Al5InAs6 (P-31m)

Al5InAs6 was modelled from AlAs (P63/mmc) by replacing 16.7% of the Al by In in an ordered pattern.

Method
Structure relaxed by r2SCAN in our DFT code. Relaxed separately: PBEsol (our DFT code) and the machine-learned potential PET-OMAD-S.

Computing times, on virtual CPUs of a shared AMD EPYC server
Method | k-points | One run
r2SCAN (our DFT code) | 5×6×6 | 47 s on 1 CPU
PBEsol (our DFT code) | 5×6×6 | 33 s on 1 CPU
MS1 (VASP) | 5×6×6 | not given
HSE06 (our DFT code) | 5×6×6 | 45 s on 8 CPUs
PET-OMAD-S | n/a | 1.2 s on 1 CPU
One run is the wall time to compute the 12-atom cell from scratch, at fixed geometry with those k-points, plus any analysis of its bands, orbitals and charges, which differs between methods.

The density of states is a broadened average over interpolated bands, and can be 20% or more from the value at the Fermi level itself.

Properties
Property | Method and value
Formation energy (eV/atom) | r2SCAN gives −0.244, PBEsol gives −0.192, PET-OMAD-S gives −0.194
Volume per atom (Å³) | r2SCAN gives 19.00, PBEsol gives 18.88, PET-OMAD-S gives 18.91
Bulk modulus (GPa) | PBEsol gives 85, PET-OMAD-S gives 83
Density of states within 0.4 eV of E_F (states/eV per atom) | r2SCAN gives 0.28, PBEsol gives 0.32
Shear modulus (GPa) | PBEsol gives 31, PET-OMAD-S gives 23

It has no band gap in r2SCAN, and the states at the Fermi level are mainly As p. It has none in HSE06 either. The tight-binding model GFN1-xTB has no result, as it failed a test of convergence.

Stability
At 0 K, r2SCAN finds no imaginary vibration at the zone centre. Its r2SCAN energy of mixing from AlAs and InAs in the P63/mmc structure is +36 meV/atom.

Structure
The crystal is trigonal (P-31m). Its primitive cell in POSCAR format:
Al5InAs6
1.0
0 0 -6.0666
5.7052 3.2939 0
5.7052 -3.2939 0
In Al As
1 5 6
Direct
0 0 0
0 0.3333 0.3333
0 0.6667 0.6667
0.5 0 0
0.5 0.3333 0.3333
0.5 0.6667 0.6667
0.7412 0.3447 0.6553
0.7412 0.6553 0
0.7412 0 0.3447
0.2588 0.3447 0
0.2588 0.6553 0.3447
0.2588 0 0.6553